Computed properties of ZrTiCo2Bi2 (P-4m2)

This crystal was modelled from TiCoSb (F-43m) by replacing 50% of the Ti by Zr in an ordered pattern, then replacing Sb by Bi.

We optimised the atoms and lattice with plane-wave r2SCAN in our DFT code, keeping the symmetry. We then ran G0W0@PBE (VASP) on the result. For comparison we relaxed it with PBEsol (VASP) and the machine-learned potential PET-OMat-S+D3(BJ).

Computing times, on virtual CPUs of a shared Intel Xeon (Granite Rapids) server
Method | k-points | One run
r2SCAN (our DFT code) | 6×6×4 | 77 s on 1 CPU
PBEsol (VASP) | 6×6×4 | not given
r2SCAN+rVV10 (our DFT code) | 6×6×4 | 37 s on 1 CPU
HSE03 (our DFT code) | 3×3×2 | 94 s on 1 CPU
G0W0@PBE (VASP) | 3×3×2 | not given
PET-OMat-S+D3(BJ) | n/a | under 1 s on 1 CPU
One run is the wall time to compute the 6-atom cell from scratch, at fixed geometry with those k-points, plus any analysis of its bands, orbitals and charges, which differs between methods.

The G0W0@PBE k-mesh misses a band edge, which was reached by a step of 0.11 eV along the r2SCAN bands. The properties listed below are for a state with no moment on Co. Spin-orbit coupling is left out of the properties listed below, though the crystal holds Bi.

{"space_group": "P-4m2 (No. 115)", "abc_angstrom": [4.308, 4.308, 6.093], "angles": [90, 90, 90], "sites": [["Zr", "1a", 0, 0, 0], ["Ti", "1c", 0.5, 0.5, 0.5], ["Co", "2g", 0.5, 0, 0.2567], ["Bi", "1d", 0, 0, 0.5], ["Bi", "1b", 0.5, 0.5, 0]]}

At 0 K, r2SCAN finds no imaginary vibration at the zone centre.

Property | r2SCAN | G0W0@PBE | PBEsol | PET-OMat-S+D3(BJ)
Band gap (eV) | 1.05 | 0.94 | 0.93 | n/a
Formation energy (eV/atom) | −0.344 | n/a | −0.415 | −0.380
Volume per atom (Å³) | 18.84 | n/a | 18.47 | 18.55
Bulk modulus (GPa) | n/a | n/a | 135 | 132
Harmonic-mean hole mass (m_e) | n/a | n/a | 1.15 | n/a
Shear modulus (GPa) | n/a | n/a | 62 | 68

In r2SCAN the valence edge is mainly Co d; the conduction edge is mainly Co d and Ti d. BLYP in our DFT code disagrees on the volume per atom, giving 20.21 Å³. The hybrid PBE0 in the program VASP has no result, as it failed a test of convergence.